Relaxed structures: Ga2O3

Films of Ga2O3 with (0001) faces were cut to different thicknesses. Each has the bulk's composition, and bare surfaces. The in-plane lattice was held at the bulk's, and all atoms relaxed.

The (0001) surface of Ga2O3 (R-3c), 4.5 Å film, relaxed in PBEsol (Quantum ESPRESSO):
10
Lattice="4.9978 0 0 -2.4989 4.3282 0 0 0 16.8755" pbc="T T F"
Ga 2.499 1.443 7.044
O -0.732 1.443 7.308
O 1.615 2.973 7.308
O -0.883 4.241 7.308
Ga 0 0 8.438
Ga 0 2.885 8.438
O 0.732 1.443 9.567
O -1.615 2.973 9.567
O 0.883 4.241 9.567
Ga 2.499 1.443 9.831

The (0001) surface of Ga2O3 (R-3c), 6.7 Å film, relaxed in PBEsol (Quantum ESPRESSO):
15
Lattice="4.9978 0 0 -2.4989 4.3282 0 0 0 19.1151" pbc="T T F"
O -0.721 1.389 7.308
O 1.657 3.01 7.308
O -0.936 4.258 7.308
Ga 2.499 1.443 7.356
Ga 0 2.885 8.2
Ga 0 0 8.5
O 0.794 1.511 9.558
O -1.588 2.885 9.558
O 0.794 4.26 9.558
Ga 2.499 1.443 10.615
Ga 0 2.885 10.915
Ga 0 0 11.759
O 1.778 0.054 11.807
O 4.062 1.513 11.807
O 1.657 2.761 11.807

The (0001) surface of Ga2O3 (R-3c), 9.0 Å film, relaxed in PBEsol (Quantum ESPRESSO):
20
Lattice="4.9978 0 0 -2.4989 4.3282 0 0 0 21.3548" pbc="T T F"
O -0.722 1.372 7.294
Ga 2.499 1.443 7.255
O 1.671 3.017 7.294
O -0.95 4.267 7.294
Ga 0 2.885 8.16
Ga 0 0 8.553
O 0.782 1.548 9.535
O -1.549 2.877 9.535
O 0.767 4.232 9.535
Ga 2.499 1.443 10.439
Ga 0 2.885 10.916
O 1.732 0.097 11.819
O 4.048 1.452 11.819
O 1.716 2.78 11.819
Ga 0 0 12.801
Ga 2.499 1.443 13.195
O 3.448 0.061 14.061
O 0.828 1.311 14.061
Ga 0 2.885 14.1
O 3.221 2.956 14.061
